Relaxed structures: SnGe

The amount of Bi in SnGe was varied, by putting it in place of one Sn atom (site 3 of 4) in cells of 32 and 8 atoms. In each cell the atoms and the lattice relaxed.

SnGe (P3m1), relaxed in PBEsol:
{"group": "P3m1", "cell": {"a": 4.316, "c": 14.216}, "sites": [["Ge", "1a", 0, 0, 0.4069], ["Ge", "1a", 0, 0, 0.58], ["Ge", "1a", 0, 0, 0.9058], ["Ge", "1b", "1/3", "2/3", 0.3597], ["Sn", "1a", 0, 0, 0.0903], ["Sn", "1b", "1/3", "2/3", 0.1724], ["Sn", "1c", "2/3", "1/3", 0.6422], ["Sn", "1c", "2/3", "1/3", 0.8427]]}

Bi substituting for Sn (site 3 of 4) in SnGe (P3m1), 6.25% Bi, relaxed in PBEsol:
{"group": "P3m1", "cell": {"a": 8.681, "c": 14.228}, "sites": [["Bi", "1a", 0, 0, 0.8422], ["Ge", "1b", "1/3", "2/3", 0.361], ["Ge", "1c", "2/3", "1/3", 0.4049], ["Ge", "1c", "2/3", "1/3", 0.578], ["Ge", "1c", "2/3", "1/3", 0.908], ["Ge", "3d", 0.1666, 0.3332, 0.4056], ["Ge", "3d", 0.1683, 0.3365, 0.5788], ["Ge", "3d", 0.1733, 0.3466, 0.9087], ["Ge", "3d", 0.3329, 0.1664, 0.3606], ["Sn", "1a", 0, 0, 0.6328], ["Sn", "1b", "1/3", "2/3", 0.1736], ["Sn", "1c", "2/3", "1/3", 0.0928], ["Sn", "3d", 0.1669, 0.3337, 0.0932], ["Sn", "3d", 0.3337, 0.1668, 0.173], ["Sn", "3d", 0.5007, 0.0015, 0.6409], ["Sn", "3d", 0.5017, 0.0033, 0.8413]]}

Bi substituting for Sn (site 3 of 4) in SnGe (P3m1), 25% Bi, relaxed in PBEsol:
8
Lattice="4.3941 0 0 -2.197 3.8054 0 0 0 14.4088" pbc="T T T"
Sn 0 0 1.429
Sn 0 2.537 2.52
Ge 0 2.537 5.204
Ge 0 0 5.818
Ge 0 0 8.286
Sn 2.197 1.268 9.092
Bi 2.197 1.268 12.098
Ge 0 0 13.188
